Relaxed structures: Cu

In pure Cu, every Cu atom was replaced by Co, Ni or Au. Each began in the structure of Cu, and the atoms and the lattice relaxed within its symmetry.

Cu (P63/mmc), relaxed in vdW-DF2 (SIESTA):
{"group": "P6_3/mmc", "cell": {"a": 2.628, "c": 8.677}, "sites": [["Cu", "2a", 0, 0, 0], ["Cu", "2c", "1/3", "2/3", 0.25]]}

Co (P63/mmc), spin-polarized, relaxed in PBE (GPAW):
{"group": "P6_3/mmc", "cell": {"a": 2.498, "c": 8.106}, "sites": [["Co", "2a", 0, 0, 0], ["Co", "2c", "1/3", "2/3", 0.25]]}

Au (P63/mmc), relaxed in vdW-DF2 (SIESTA):
{"group": "P6_3/mmc", "cell": {"a": 3.058, "c": 10.226}, "sites": [["Au", "2a", 0, 0, 0], ["Au", "2c", "1/3", "2/3", 0.25]]}
